K2BiSbS2Te2 (P21/m)

This crystal was built from KBiSTe (R3m) by rearranging the K and Bi atoms into a pattern of space group Pm, then making a 2 + 2 superlattice of Bi and Sb (100) planes (on the ordered crystal's own axes).

How was it computed?
VASP relaxed the cell in PBEsol, with PBE PAW potentials (S, K_sv, Sb, Te, Bi_d), a 450 eV cutoff, Gaussian smearing of 0.02 eV. That geometry also served for the hybrid HSE06 (VASP). A copy was also relaxed with the machine-learned potential MACE-MPA-0.

Computing times, on virtual CPUs of a shared Intel Xeon server
Method | k-points | One run
PBEsol (VASP) | 6×3×2 | not given
r2SCAN (GPAW) | 6×3×2 | 12 min on 8 CPUs
MN15-L (VASP) | 6×3×2 | not given
HSE06 (VASP) | 4×2×1 | not given
MACE-MPA-0 | n/a | under 1 s on 1 CPU
One run is the wall time to compute the 16-atom cell from scratch, at fixed geometry with those k-points, plus any analysis of its bands, orbitals and charges, which differs between methods. Semilocal runs correct the energies, forces and stresses of HSE06 (VASP) for a coarse k-mesh, and a single run's time leaves them out.

Spin-orbit coupling is left out of the properties listed below, though the crystal holds Bi, Sb and Te. The formation energy's elemental references include the S8 molecule. The HSE06 k-mesh is coarse, which can put its gap about 0.05 eV off.

What does the calculation predict?
Band gap (eV): PBEsol gives 0.85, HSE06 gives 1.42
Formation energy (eV/atom): PBEsol gives −0.640, MACE-MPA-0 gives −0.666
Volume per atom (Å³): PBEsol gives 30.42, MACE-MPA-0 gives 32.20
Bulk modulus (GPa): MACE-MPA-0 gives 23

In PBEsol the gap is indirect; the valence edge is mainly Te p and S p.

What is known of its stability?
At 0 K, MACE-MPA-0 finds no imaginary vibration in a supercell of 32 atoms.

Where are the atoms?
data_K2BiSbS2Te2
_symmetry_space_group_name_H-M 'P21/m'
_symmetry_Int_Tables_number 11
_cell_length_a 8.091
_cell_length_b 4.271
_cell_length_c 14.503
_cell_angle_alpha 90
_cell_angle_beta 103.82
_cell_angle_gamma 90
loop_
_atom_site_label
_atom_site_fract_x
_atom_site_fract_y
_atom_site_fract_z
S1 0.2093 0.75 0.5077
S2 0.6979 0.75 0.0054
K1 0.3748 0.25 0.3933
K2 0.1242 0.75 0.1029
Sb1 0.6092 0.25 0.1139
Bi1 0.1129 0.25 0.6185
Te1 0.4803 0.25 0.7585
Te2 0.9789 0.25 0.2492